Relaxed structures: Sn

In pure Sn, a fraction x of the Sn atoms was replaced by Ge. Every composition used one cell of 8 atoms, and the atoms and the lattice relaxed.

Sn (Ia-3), relaxed in PBE (SIESTA):
{"group": "Ia-3", "cell": {"a": 8.141}, "sites": [["Sn", "16c", 0.1471, 0.1471, 0.1471]]}

Sn3Ge (Cc), relaxed in r2SCAN (VASP):
{"group": "Cc", "cell": {"a": 10.818, "b": 7.768, "c": 7.723, "beta": 134.09}, "sites": [["Ge", "4a", 0.0994, 0.4061, 0.6977], ["Sn", "4a", 0.1059, 0.1186, 0.5086], ["Sn", "4a", 0.3864, 0.3996, 0.4923], ["Sn", "4a", 0.4083, 0.0958, 0.3014]]}

Sn3Ge (Cc), relaxed in PBEsol (GPAW):
{"group": "Cc", "cell": {"a": 10.695, "b": 7.688, "c": 7.659, "beta": 133.87}, "sites": [["Ge", "4a", 0.0985, 0.405, 0.6965], ["Sn", "4a", 0.1097, 0.1193, 0.509], ["Sn", "4a", 0.3845, 0.4005, 0.4944], ["Sn", "4a", 0.4072, 0.1002, 0.3002]]}

Sn3Ge (Cc), relaxed in PBE (SIESTA):
{"group": "Cc", "cell": {"a": 10.981, "b": 7.9, "c": 7.857, "beta": 133.88}, "sites": [["Ge", "4a", 0.0989, 0.4058, 0.6967], ["Sn", "4a", 0.1078, 0.1187, 0.5089], ["Sn", "4a", 0.3857, 0.4001, 0.4935], ["Sn", "4a", 0.4076, 0.098, 0.3009]]}

SnGe (Iba2), relaxed in r2SCAN (VASP):
{"group": "Iba2", "cell": {"a": 7.477, "b": 7.508, "c": 7.506}, "sites": [["Ge", "8c", 0.0931, 0.1388, 0.6023], ["Sn", "8c", 0.1099, 0.3431, 0.8977]]}

SnGe (Iba2), relaxed in PBEsol (GPAW):
{"group": "Iba2", "cell": {"a": 7.424, "b": 7.452, "c": 7.455}, "sites": [["Ge", "8c", 0.0937, 0.1388, 0.6037], ["Sn", "8c", 0.1124, 0.3454, 0.8963]]}

SnGe (Iba2), relaxed in PBE (SIESTA):
{"group": "Iba2", "cell": {"a": 7.628, "b": 7.643, "c": 7.642}, "sites": [["Ge", "8c", 0.0932, 0.1392, 0.6027], ["Sn", "8c", 0.1113, 0.3445, 0.8973]]}

SnGe3 (Cc), relaxed in r2SCAN (VASP):
{"group": "Cc", "cell": {"a": 10.052, "b": 7.24, "c": 7.197, "beta": 133.86}, "sites": [["Ge", "4a", 0.0995, 0.4154, 0.7053], ["Ge", "4a", 0.3855, 0.3885, 0.4827], ["Ge", "4a", 0.4103, 0.1014, 0.3127], ["Sn", "4a", 0.1047, 0.1087, 0.4993]]}

SnGe3 (Cc), relaxed in PBEsol (GPAW):
{"group": "Cc", "cell": {"a": 10.003, "b": 7.19, "c": 7.176, "beta": 133.78}, "sites": [["Ge", "4a", 0.0997, 0.4127, 0.7066], ["Ge", "4a", 0.3837, 0.3889, 0.4834], ["Ge", "4a", 0.4094, 0.1032, 0.3118], ["Sn", "4a", 0.1072, 0.1097, 0.4982]]}

SnGe3 (Cc), relaxed in PBE (SIESTA):
{"group": "Cc", "cell": {"a": 10.257, "b": 7.388, "c": 7.351, "beta": 133.8}, "sites": [["Ge", "4a", 0.0994, 0.4143, 0.7057], ["Ge", "4a", 0.3851, 0.3894, 0.4832], ["Ge", "4a", 0.4095, 0.1024, 0.312], ["Sn", "4a", 0.106, 0.1096, 0.499]]}

Ge (Ia-3), relaxed in PBE (SIESTA):
{"group": "Ia-3", "cell": {"a": 7.127}, "sites": [["Ge", "16c", 0.1486, 0.1486, 0.1486]]}
